TaWS2Te2 (P-6m2)

The starting structure is that of WS2 (P6_3/mmc), with half of the S replaced by Te and half of the W replaced by Ta in one ordered arrangement.

How was it computed?
Our DFT code relaxed the cell in PBE+D3(BJ), with our DFT code's soft PAW datasets, plane waves to 420 eV, Gaussian smearing of 0.1 eV.

Computing times, on virtual CPUs of a shared Intel Xeon (Granite Rapids) server
Method | k-points | One run
PBE+D3(BJ) (our DFT code) | 13×13×3 | 56 s on 1 CPU
revTPSS (VASP) | 13×13×3 | not given
One run is the wall time to compute the 6-atom cell from scratch, at fixed geometry with those k-points, plus any analysis of its bands, orbitals and charges, which differs between methods.

The density of states is a broadened average over interpolated bands, and can be 20% or more from the value at the Fermi level itself. The formation energy's elemental references include the S8 molecule.

What does the calculation predict?
Method | Formation energy (eV/atom) | Volume per atom (Å³) | Density of states at E_F (states/eV per atom)
PBE+D3(BJ) | −0.621 | 21.16 | 0.61

It has no band gap in PBE+D3(BJ), and the states at the Fermi level are mainly Ta d, Te p and W d.

Where are the atoms?
{"space_group": "P-6m2 (No. 187)", "abc_angstrom": [3.375, 3.375, 12.871], "angles": [90, 90, 120], "sites": [["S", "2g", 0, 0, 0.1198], ["Te", "2i", 0.6667, 0.3333, 0.353], ["Ta", "1e", 0.6667, 0.3333, 0], ["W", "1b", 0, 0, 0.5]]}